Relaxed structures: VO2

Films of VO2 with (101) faces were cut to different thicknesses. Each has the bulk's composition, and bare surfaces. The in-plane lattice was held at the bulk's, and all atoms relaxed.

The (101) surface of VO2 (P42/mnm), 11.9 Å film, spin-polarized, relaxed in r2SCAN:
30
Lattice="4.5404 0 0 0 5.3502 0 0 0 23.9612" pbc="T T F"
O 3.253 2.012 6.43
O 3.557 4.687 6.43
V 4.428 0.484 7.266
V 2.383 3.159 7.266
O 0.94 2.177 7.745
O 1.33 4.852 7.745
O 3.643 0.624 8.82
O 3.167 3.299 8.82
V 0.058 2.205 9.614
V 2.212 4.88 9.614
O 1.376 1.067 10.251
O 0.895 3.742 10.251
O 3.65 2.147 11.254
O 3.161 4.822 11.254
V 2.27 1.019 11.981
V 0 3.694 11.981
O 1.38 2.566 12.708
O 0.89 5.241 12.708
O 3.165 0.972 13.71
O 3.646 3.647 13.71
V 2.329 2.509 14.347
V 4.482 5.184 14.347
O 0.897 1.415 15.142
O 1.373 4.09 15.142
O 3.21 2.537 16.216
O 3.6 5.212 16.216
V 0.113 1.555 16.695
V 2.158 4.23 16.695
O 1.287 0.027 17.531
O 0.983 2.702 17.531

The (101) surface of VO2 (P42/mnm), 11.9 Å film, spin-polarized, relaxed in PBEsol:
30
Lattice="4.5364 0 0 0 5.3319 0 0 0 23.9612" pbc="T T F"
O 3.264 1.998 6.5
O 3.54 4.663 6.5
V 4.406 0.531 7.306
V 2.398 3.197 7.306
O 0.944 2.201 7.802
O 1.324 4.867 7.802
O 3.631 0.638 8.866
O 3.174 3.304 8.866
V 0.063 2.205 9.619
V 2.205 4.871 9.619
O 1.377 1.069 10.268
O 0.891 3.735 10.268
O 3.65 2.14 11.26
O 3.154 4.806 11.26
V 2.268 1.016 11.981
V 0 3.682 11.981
O 1.382 2.558 12.701
O 0.886 5.224 12.701
O 3.159 0.962 13.694
O 3.646 3.628 13.694
V 2.331 2.492 14.342
V 4.473 5.158 14.342
O 0.906 1.394 15.095
O 1.363 4.06 15.095
O 3.213 2.497 16.16
O 3.592 5.163 16.16
V 0.13 1.5 16.656
V 2.138 4.166 16.656
O 1.272 0.034 17.461
O 0.996 2.7 17.461
